Relaxed structures from a DFT study of La on Y's site in YOF (R-3m)

They can include metastable forms and reference structures, such as a clean host or a free molecule. Learned potentials proposed many of the starting structures, and made any amorphous part.

A periodic cell (F22LaO22Y21, charge +2), relaxed in DD-RSH-CAM:
66
Lattice="7.5924 -6.5752 0 -7.5924 -2.1917 6.2998 -1.8981 -7.6711 -6.2998" pbc="T T T"
F -0.384 -8.544 -5.238
Y 3.594 -13.028 -4.849
Y -1.946 -10.02 -4.564
Y 1.876 -9.818 -4.547
O 0.012 -10.993 -4.031
O 3.75 -10.937 -4.032
O 1.924 -7.64 -4.032
O -2.439 -7.376 -3.626
O -3.424 -6.784 -2.703
O -0.008 -13.194 -2.285
O -1.855 -9.969 -2.316
O 1.914 -9.832 -2.302
O 5.718 -9.848 -2.318
O 0.08 -6.572 -2.329
Y 0.055 -11.034 -1.771
Y 3.843 -10.834 -1.775
Y -5.767 -7.772 -1.783
Y 5.733 -7.679 -1.764
Y -3.821 -10.972 -1.72
Y 1.961 -7.657 -1.741
Y 0.016 -4.361 -1.746
La -1.717 -7.782 -1.449
F 2.243 -12.252 -1.051
F -1.906 -12.108 -0.668
F -7.52 -8.814 -0.699
F 3.845 -8.763 -0.712
F -3.879 -8.72 -0.658
F 1.884 -5.479 -0.701
F -1.973 -5.436 -0.65
F 0.055 -2.223 -0.68
F -5.846 -11.905 -0.583
F 0.163 -8.876 -0.561
F 0.145 -11.122 0.571
F 3.731 -4.317 0.585
F -1.888 -14.361 0.685
F -3.774 -10.941 0.668
F -5.751 -7.601 0.694
F 1.934 -7.65 0.705
F 5.773 -7.627 0.674
F -3.875 -4.351 0.681
F -0.035 -4.395 0.709
F -1.877 -7.679 0.899
Y -1.884 -12.059 1.705
Y 3.79 -8.764 1.719
Y -7.487 -8.639 1.731
Y 1.859 -5.5 1.726
Y -3.775 -8.791 1.761
Y 0.045 -8.76 1.808
Y -5.678 -5.461 1.754
Y -1.941 -5.473 1.787
O -1.835 -9.905 2.27
O 1.895 -9.851 2.322
O -3.817 -6.583 2.289
O -0.015 -6.558 2.327
O -7.594 -6.537 2.32
O 3.777 -6.529 2.274
O -1.935 -3.305 2.296
O -3.767 -8.78 3.988
O 0.006 -8.752 4.033
O -5.697 -5.469 3.983
O -1.961 -5.45 4.038
O -3.796 -2.215 3.954
Y -3.846 -6.579 4.516
Y -5.707 -3.287 4.541
Y -0.018 -6.554 4.562
F -1.939 -7.647 5.524

A periodic cell (F22LaO22Y21), relaxed in DD-RSH-CAM:
66
Lattice="7.5924 -6.5752 0 -7.5924 -2.1917 6.2998 -1.8981 -7.6711 -6.2998" pbc="T T T"
F 0.016 -8.771 -5.621
Y 3.782 -13.142 -4.581
Y -1.896 -9.883 -4.577
Y 1.902 -9.863 -4.565
O -1.898 -7.674 -4.063
O 0.014 -10.964 -4.012
O 3.801 -10.951 -4.013
O 1.905 -7.677 -4.007
O -0.003 -13.157 -2.304
O -5.702 -9.867 -2.309
O -1.899 -9.948 -2.324
O 1.899 -9.862 -2.312
O 5.694 -9.855 -2.304
O -3.869 -6.533 -2.326
O 0.071 -6.53 -2.322
Y 3.783 -10.936 -1.753
Y -5.717 -7.673 -1.753
Y 0.011 -4.358 -1.751
Y -3.809 -10.979 -1.745
Y 0.011 -10.982 -1.749
La -1.899 -7.671 -1.695
Y 1.917 -7.67 -1.745
Y 5.697 -7.673 -1.741
F -5.691 -12.058 -0.696
F -1.897 -12.07 -0.686
F 1.881 -12.052 -0.682
F -7.591 -8.763 -0.691
F -3.868 -8.804 -0.66
F 0.067 -8.804 -0.66
F 3.79 -8.766 -0.697
F 1.912 -5.471 -0.679
F -1.901 -5.398 -0.654
F 0.001 -2.188 -0.688
F -1.898 -14.242 0.683
F -3.788 -10.964 0.686
F -0.011 -10.959 0.694
F -5.703 -7.662 0.696
F 1.899 -7.666 0.694
F 5.68 -7.683 0.679
F -3.819 -4.38 0.693
F 0.01 -4.38 0.694
F 3.804 -4.382 0.683
F -1.902 -7.669 0.786
Y -1.899 -12.05 1.736
Y -7.578 -8.756 1.723
Y 3.79 -8.768 1.738
Y -5.7 -5.473 1.738
Y 1.897 -5.482 1.734
Y -3.804 -8.772 1.76
Y 0.006 -8.771 1.764
Y -1.906 -5.471 1.759
O -1.9 -9.863 2.307
O 1.891 -9.862 2.304
O -7.596 -6.563 2.291
O -3.81 -6.571 2.307
O 0.002 -6.569 2.306
O 3.788 -6.581 2.287
O -1.91 -3.291 2.292
O -3.794 -8.766 4.006
O 0.002 -8.765 4.01
O -5.694 -5.471 4.003
O -1.905 -5.486 4.005
Y -3.804 -6.576 4.559
Y -0.003 -6.573 4.561
Y -5.691 -3.285 4.56
F -1.9 -7.672 5.607

A periodic cell (F22LaO22Y21, charge -1, net moment 1 μB), relaxed in DD-RSH-CAM:
66
Lattice="7.5924 -6.5752 0 -7.5924 -2.1917 6.2998 -1.8981 -7.6711 -6.2998" pbc="T T T"
F 0.027 -8.784 -5.642
Y -1.896 -9.909 -4.589
Y 1.884 -9.846 -4.571
Y 3.828 -13.108 -4.547
O -1.899 -7.758 -4.116
O 0.014 -10.974 -4.018
O 3.746 -10.909 -4.05
O 1.914 -7.674 -4.021
O -0.014 -13.158 -2.305
O -5.705 -9.878 -2.308
O -1.897 -9.949 -2.331
O 1.897 -9.869 -2.313
O 5.695 -9.78 -2.289
O -3.951 -6.564 -2.3
O 0.152 -6.56 -2.298
Y 3.832 -10.965 -1.801
Y 1.941 -7.69 -1.751
Y -0.04 -4.389 -1.798
Y -3.795 -10.967 -1.741
Y 0.012 -10.972 -1.75
Y -5.741 -7.685 -1.75
Y 5.697 -7.652 -1.739
La -1.898 -7.604 -1.738
F -5.685 -12.061 -0.707
F -1.897 -12.069 -0.692
F 1.861 -12.042 -0.672
F -7.604 -8.77 -0.692
F -3.864 -8.803 -0.667
F 0.063 -8.801 -0.663
F 3.785 -8.773 -0.695
F 1.929 -5.467 -0.668
F 0.004 -2.189 -0.692
F -1.906 -5.376 -0.593
F -1.894 -14.236 0.636
F -3.784 -10.957 0.669
F -0.021 -10.945 0.688
F -5.702 -7.665 0.684
F 1.897 -7.67 0.689
F 5.662 -7.693 0.666
F -3.822 -4.376 0.694
F 0.015 -4.393 0.689
F 3.805 -4.383 0.677
F -1.904 -7.662 0.779
Y -3.805 -8.778 1.746
Y -0.009 -8.778 1.748
Y 3.793 -8.761 1.732
Y -5.685 -5.463 1.727
Y 1.91 -5.485 1.725
Y -1.9 -12.095 1.764
Y -7.625 -8.722 1.757
Y -1.907 -5.479 1.765
O -1.903 -9.856 2.297
O 1.886 -9.853 2.297
O -3.805 -6.57 2.303
O 0.001 -6.571 2.297
O 3.78 -6.589 2.278
O -7.541 -6.521 2.256
O -1.917 -3.301 2.289
O -3.787 -8.76 4.003
O 0.003 -8.761 4.002
O -5.694 -5.469 4.002
O -1.905 -5.485 4.008
Y -3.821 -6.576 4.561
Y -0.005 -6.569 4.551
Y -5.699 -3.296 4.558
F -1.895 -7.663 5.608

A periodic cell (F22LaO22Y21, charge -2), relaxed in DD-RSH-CAM:
66
Lattice="7.5924 -6.5752 0 -7.5924 -2.1917 6.2998 -1.8981 -7.6711 -6.2998" pbc="T T T"
F 0.025 -8.795 -5.659
Y -1.905 -9.923 -4.59
Y 1.857 -9.826 -4.57
Y 3.881 -13.07 -4.506
O 3.693 -10.872 -4.074
O -1.905 -7.808 -4.144
O 0.005 -10.979 -4.015
O 1.911 -7.67 -4.013
O -0.03 -13.152 -2.304
O -1.905 -9.957 -2.329
O -5.71 -9.884 -2.3
O 1.882 -9.87 -2.311
O 5.685 -9.718 -2.265
O -4.007 -6.575 -2.271
O 0.19 -6.57 -2.268
Y 3.877 -10.986 -1.832
La -1.905 -7.559 -1.768
Y -0.105 -4.41 -1.827
Y -3.795 -10.961 -1.732
Y 0.007 -10.964 -1.74
Y -5.768 -7.692 -1.737
Y 1.948 -7.704 -1.747
Y 5.688 -7.624 -1.73
F -5.687 -12.064 -0.706
F -1.905 -12.069 -0.692
F 1.829 -12.04 -0.653
F -7.62 -8.77 -0.694
F -3.865 -8.8 -0.67
F 0.049 -8.793 -0.658
F 3.772 -8.762 -0.681
F 1.94 -5.461 -0.653
F 0.001 -2.181 -0.688
F -1.916 -5.367 -0.554
F -1.9 -14.229 0.593
F -3.797 -10.939 0.657
F -0.035 -10.921 0.688
F -5.698 -7.666 0.683
F 1.884 -7.666 0.693
F 5.646 -7.699 0.663
F -3.826 -4.369 0.702
F 0.008 -4.398 0.696
F 3.795 -4.384 0.679
F -1.913 -7.651 0.774
Y -3.818 -8.782 1.743
Y -0.026 -8.784 1.744
Y 3.788 -8.75 1.732
Y 1.913 -5.484 1.72
Y -5.672 -5.446 1.723
Y -1.908 -12.146 1.798
Y -7.693 -8.683 1.798
Y -1.913 -5.475 1.774
O -7.501 -6.485 2.233
O -1.916 -9.837 2.301
O 1.879 -9.841 2.298
O -3.804 -6.569 2.307
O -0.009 -6.571 2.295
O 3.762 -6.595 2.29
O -1.929 -3.299 2.294
O -0.001 -8.756 4.002
O -3.797 -8.746 4.006
O -5.692 -5.462 4.002
O -1.909 -5.48 4.013
Y -0.013 -6.566 4.544
Y -3.836 -6.569 4.574
Y -5.709 -3.301 4.563
F -1.898 -7.65 5.609

A periodic cell (F22LaO22Y21, charge +1, net moment 1 μB), relaxed in DD-RSH-CAM:
66
Lattice="7.5924 -6.5752 0 -7.5924 -2.1917 6.2998 -1.8981 -7.6711 -6.2998" pbc="T T T"
F 0.015 -8.8 -5.636
Y 3.778 -13.146 -4.593
Y -1.914 -9.896 -4.553
Y 1.88 -9.884 -4.565
O -1.895 -7.697 -4.081
O 0.004 -10.975 -3.997
O 3.779 -10.949 -4.013
O 1.89 -7.696 -4.02
O 0.058 -6.37 -2.443
O 0.001 -13.161 -2.287
O -5.699 -9.856 -2.315
O -1.901 -9.932 -2.312
O 5.712 -9.851 -2.327
O 1.89 -9.85 -2.313
O -3.855 -6.522 -2.326
Y 3.771 -10.921 -1.751
Y -5.705 -7.666 -1.753
Y 1.932 -7.654 -1.764
Y -3.815 -10.974 -1.744
Y 0.006 -10.989 -1.75
Y 5.688 -7.659 -1.746
La -1.902 -7.648 -1.712
Y 0.005 -4.293 -1.613
F -5.698 -12.059 -0.712
F -1.908 -12.052 -0.683
F 1.893 -12.021 -0.683
F -7.592 -8.789 -0.709
F -3.862 -8.785 -0.651
F 0.067 -8.8 -0.655
F 3.782 -8.762 -0.724
F 1.886 -5.466 -0.673
F -0.01 -2.173 -0.673
F -1.883 -5.384 -0.634
F -1.872 -14.22 0.689
F -3.802 -10.972 0.698
F 1.906 -7.658 0.688
F 5.664 -7.683 0.677
F -5.73 -7.636 0.695
F -3.81 -4.381 0.699
F 0.017 -4.369 0.703
F 3.799 -4.385 0.68
F -0.012 -11.124 0.819
F -1.899 -7.66 0.787
Y -7.584 -8.877 1.611
Y -2.006 -12.015 1.726
Y -3.813 -8.758 1.746
Y 3.801 -8.749 1.73
Y 1.909 -5.495 1.749
Y -5.601 -5.439 1.727
Y 0.003 -8.765 1.767
Y -1.891 -5.479 1.777
O -1.927 -9.855 2.291
O 1.907 -9.854 2.284
O -7.587 -6.691 2.314
O -3.797 -6.561 2.31
O 0.011 -6.571 2.307
O 3.799 -6.57 2.292
O -1.91 -3.297 2.296
O -3.809 -8.754 3.999
O -0.003 -8.772 3.997
O -5.719 -5.467 3.983
O -1.903 -5.486 4.012
Y -5.683 -3.279 4.532
Y -3.805 -6.566 4.57
Y -0.008 -6.57 4.562
F -1.896 -7.671 5.607

A periodic cell (F22LaO22Y21, charge +1, net moment 1 μB), relaxed in HSE06:
66
Lattice="7.5924 -6.5752 0 -7.5924 -2.1917 6.2998 -1.8981 -7.6711 -6.2998" pbc="T T T"
F 0.019 -8.792 -5.613
Y 3.878 -13.094 -4.716
Y -1.898 -9.881 -4.583
Y 1.904 -9.861 -4.568
O -1.888 -7.661 -4.075
O 0.006 -10.968 -4.011
O 3.82 -10.959 -4.019
O 1.916 -7.683 -4.002
O 2.03 -14.169 -3.922
O -4.014 -6.644 -2.452
O 0.001 -13.174 -2.3
O -5.712 -9.864 -2.305
O -1.89 -9.946 -2.32
O 1.898 -9.871 -2.312
O 5.683 -9.86 -2.306
O 0.059 -6.548 -2.305
Y 3.761 -10.909 -1.774
Y 5.703 -7.682 -1.751
Y 0.003 -4.365 -1.756
Y -3.805 -10.996 -1.738
Y 0.017 -10.988 -1.742
La -1.898 -7.711 -1.714
Y 1.931 -7.667 -1.738
Y -5.793 -7.734 -1.615
F -5.688 -12.063 -0.698
F -1.899 -12.063 -0.7
F 1.913 -12.072 -0.683
F -7.614 -8.792 -0.669
F 3.787 -8.792 -0.704
F 1.897 -5.478 -0.674
F -1.983 -5.441 -0.71
F -0.013 -2.191 -0.683
F -3.875 -8.794 -0.642
F 0.102 -8.783 -0.634
F -1.873 -14.224 0.657
F -3.787 -10.97 0.69
F 0.005 -10.973 0.682
F -5.722 -7.67 0.708
F 5.655 -7.668 0.681
F -3.813 -4.372 0.701
F -0.005 -4.388 0.691
F 3.802 -4.403 0.678
F -1.896 -7.671 0.78
F 2.032 -7.608 0.786
Y -1.883 -12.039 1.732
Y -7.559 -8.768 1.747
Y 1.87 -5.438 1.742
Y -3.788 -8.779 1.773
Y 0.017 -8.769 1.766
Y 3.823 -8.834 1.75
Y -5.703 -5.472 1.75
Y -1.916 -5.486 1.753
O -1.886 -9.866 2.3
O 1.901 -9.866 2.299
O -7.599 -6.572 2.299
O -3.815 -6.576 2.298
O 0.006 -6.563 2.287
O -1.899 -3.297 2.298
O -3.786 -8.772 4.016
O 0.009 -8.764 4.003
O -5.703 -5.477 4.008
O -1.914 -5.491 3.997
Y -0.012 -6.567 4.537
Y -3.816 -6.58 4.552
Y -5.704 -3.304 4.56
F -1.882 -7.665 5.582

A periodic cell (F22LaO22Y21, charge +1, net moment 1 μB), relaxed in DD-RSH-CAM:
66
Lattice="7.5924 -6.5752 0 -7.5924 -2.1917 6.2998 -1.8981 -7.6711 -6.2998" pbc="T T T"
F 0.01 -8.776 -5.619
Y 3.782 -13.273 -4.682
Y -1.909 -9.908 -4.575
Y 1.8 -9.823 -4.581
O -1.904 -7.697 -4.084
O 3.791 -11.059 -4.024
O 0.001 -10.96 -4.009
O 1.888 -7.663 -4.023
O -3.86 -6.379 -2.432
O 0.016 -13.147 -2.304
O -1.9 -9.937 -2.319
O 1.93 -9.857 -2.334
O 5.665 -9.863 -2.331
O -5.699 -9.849 -2.295
O 0.062 -6.524 -2.325
Y 0.014 -10.974 -1.751
Y 5.707 -7.67 -1.764
Y -5.723 -7.649 -1.766
Y -3.807 -10.987 -1.747
La -1.898 -7.65 -1.716
Y 1.919 -7.654 -1.748
Y 0.02 -4.354 -1.739
Y 3.787 -10.876 -1.598
F -5.693 -12.041 -0.693
F -1.875 -12.047 -0.684
F 1.905 -12.037 -0.673
F 0.07 -8.801 -0.675
F 3.785 -8.753 -0.68
F -7.589 -8.745 -0.688
F 1.917 -5.466 -0.683
F -0.009 -2.199 -0.701
F -3.856 -8.815 -0.643
F -1.913 -5.385 -0.631
F -1.916 -14.215 0.695
F 0.009 -10.965 0.7
F 1.902 -7.657 0.695
F 5.678 -7.712 0.666
F -5.697 -7.65 0.691
F -3.818 -4.37 0.704
F 0.019 -4.386 0.699
F 3.822 -4.373 0.685
F -3.787 -11.139 0.814
F -1.892 -7.659 0.786
Y -1.785 -12.009 1.722
Y -7.577 -8.74 1.71
Y 1.899 -5.483 1.727
Y -3.798 -8.76 1.764
Y 3.78 -8.777 1.763
Y 0.025 -8.749 1.758
Y -5.679 -5.477 1.755
Y -1.888 -5.485 1.778
O -1.875 -9.856 2.287
O 1.898 -9.861 2.306
O -7.573 -6.555 2.3
O -3.798 -6.572 2.31
O 0.018 -6.561 2.314
O 3.798 -6.599 2.282
O -1.914 -3.302 2.307
O -3.789 -8.774 3.996
O 0.006 -8.76 4.008
O -5.688 -5.469 4.01
O -1.895 -5.49 4.022
Y -3.804 -6.572 4.563
Y 0.01 -6.569 4.563
Y -5.691 -3.279 4.558
F -1.895 -7.696 5.596
